Computed properties of AlPS4 (I-4)

This crystal was built from InPS4 (I-4) by replacing In by Al.

How was it computed?
VASP relaxed the cell in r2SCAN, with PBE PAW potentials (Al, P, S), a 450 eV cutoff, Gaussian smearing of 0.02 eV. That geometry also served for the hybrid PBE0@PBE (GPAW). A copy was also relaxed with PBEsol (ABINIT).

Computing times, on virtual CPUs of a shared Intel Xeon server
Method | k-points | One run
r2SCAN (VASP) | 6×6×6 | not given
r2SCAN (GPAW) | 6×6×6 | 1.8 min on 2 CPUs
PBEsol (ABINIT) | 6×6×6 | not given
TPSS (VASP) | 6×6×6 | not given
PBE0@PBE (GPAW) | 3×3×3 | 34 s on 2 CPUs
One run is the wall time to compute the 6-atom cell from scratch, at fixed geometry with those k-points, plus any analysis of its bands, orbitals and charges, which differs between methods.

The PBE0@PBE k-mesh misses a band edge, which was reached by a step of 0.68 eV along the r2SCAN bands. The formation energy's elemental references include orthorhombic P and the S8 molecule.

What does the calculation predict?
Property | r2SCAN | PBE0@PBE | PBEsol
Band gap (eV) | 2.79 | 4.31 | 2.11
Formation energy (eV/atom) | −0.708 | n/a | −0.582
Volume per atom (Å³) | 22.68 | n/a | 22.01
Harmonic-mean electron mass (m_e) | 0.844 | n/a | 0.724
Harmonic-mean hole mass (m_e) | n/a | n/a | 0.89

In r2SCAN the gap is indirect; the valence edge is mainly S p; the conduction edge is mainly S p and P s.

What is known of its stability?
At 0 K, the machine-learned potential PET-OMAD-S finds no imaginary vibration in a supercell of 48 atoms.

Where are the atoms?
{"space_group": "I-4 (No. 82)", "abc_angstrom": [5.59, 5.59, 8.709], "angles": [90, 90, 90], "sites": [["P", "2c", 0, 0.5, 0.25], ["S", "8g", 0.2198, 0.2792, 0.1262], ["Al", "2a", 0, 0, 0]]}

Al has 4 S at 2.27 Å; P has 4 S at 2.05 Å.